Relaxed structures: Sc6Ga2O

In Sc6Ga2O, every O atom was replaced by C or N. Each began in the structure of Sc6Ga2O, and the atoms and the lattice relaxed within its symmetry.

Sc6Ga2O (Fm-3m), relaxed in r2SCAN (VASP):
{"group": "Fm-3m", "cell": {"a": 8.756}, "sites": [["Ga", "8c", 0.25, 0.25, 0.25], ["O", "4a", 0, 0, 0], ["Sc", "24e", 0, 0, 0.2491]]}

Sc6Ga2O (Fm-3m), relaxed in LDA (Quantum ESPRESSO):
{"group": "Fm-3m", "cell": {"a": 8.543}, "sites": [["Ga", "8c", 0.25, 0.25, 0.25], ["O", "4a", 0, 0, 0], ["Sc", "24e", 0, 0, 0.2488]]}

Sc6Ga2C (Fm-3m), relaxed in PBEsol (VASP):
{"group": "Fm-3m", "cell": {"a": 8.784}, "sites": [["C", "4a", 0, 0, 0], ["Ga", "8c", 0.25, 0.25, 0.25], ["Sc", "24e", 0, 0, 0.2475]]}

Sc6Ga2C (Fm-3m), relaxed in LDA (Quantum ESPRESSO):
{"group": "Fm-3m", "cell": {"a": 8.666}, "sites": [["C", "4a", 0, 0, 0], ["Ga", "8c", 0.25, 0.25, 0.25], ["Sc", "24e", 0, 0, 0.2481]]}

Sc6Ga2C (Fm-3m), relaxed in SCAN+rVV10 (VASP):
{"group": "Fm-3m", "cell": {"a": 8.842}, "sites": [["C", "4a", 0, 0, 0], ["Ga", "8c", 0.25, 0.25, 0.25], ["Sc", "24e", 0, 0, 0.2474]]}

Sc6Ga2N (Fm-3m), relaxed in LDA (Quantum ESPRESSO):
{"group": "Fm-3m", "cell": {"a": 8.578}, "sites": [["Ga", "8c", 0.25, 0.25, 0.25], ["N", "4a", 0, 0, 0], ["Sc", "24e", 0, 0, 0.2468]]}

Sc6Ga2N (Fm-3m), relaxed in SCAN+rVV10 (VASP):
{"group": "Fm-3m", "cell": {"a": 8.751}, "sites": [["Ga", "8c", 0.25, 0.25, 0.25], ["N", "4a", 0, 0, 0], ["Sc", "24e", 0, 0, 0.2474]]}

Sc6Ga2C (Fm-3m), held on the lattice of Sc6Ga2O, relaxed in r2SCAN (VASP):
{"group": "Fm-3m", "cell": {"a": 8.756}, "sites": [["C", "4a", 0, 0, 0], ["Ga", "8c", 0.25, 0.25, 0.25], ["Sc", "24e", 0, 0, 0.2483]]}

Sc6Ga2C (Fm-3m), held on the lattice of Sc6Ga2O, relaxed in PBEsol (VASP):
{"group": "Fm-3m", "cell": {"a": 8.662}, "sites": [["C", "4a", 0, 0, 0], ["Ga", "8c", 0.25, 0.25, 0.25], ["Sc", "24e", 0, 0, 0.2487]]}

Sc6Ga2C (Fm-3m), held on the lattice of Sc6Ga2O, relaxed in LDA (Quantum ESPRESSO):
{"group": "Fm-3m", "cell": {"a": 8.544}, "sites": [["C", "4a", 0, 0, 0], ["Ga", "8c", 0.25, 0.25, 0.25], ["Sc", "24e", 0, 0, 0.2493]]}

Sc6Ga2C (Fm-3m), held on the lattice of Sc6Ga2O, relaxed in SCAN+rVV10 (VASP):
{"group": "Fm-3m", "cell": {"a": 8.721}, "sites": [["C", "4a", 0, 0, 0], ["Ga", "8c", 0.25, 0.25, 0.25], ["Sc", "24e", 0, 0, 0.2489]]}
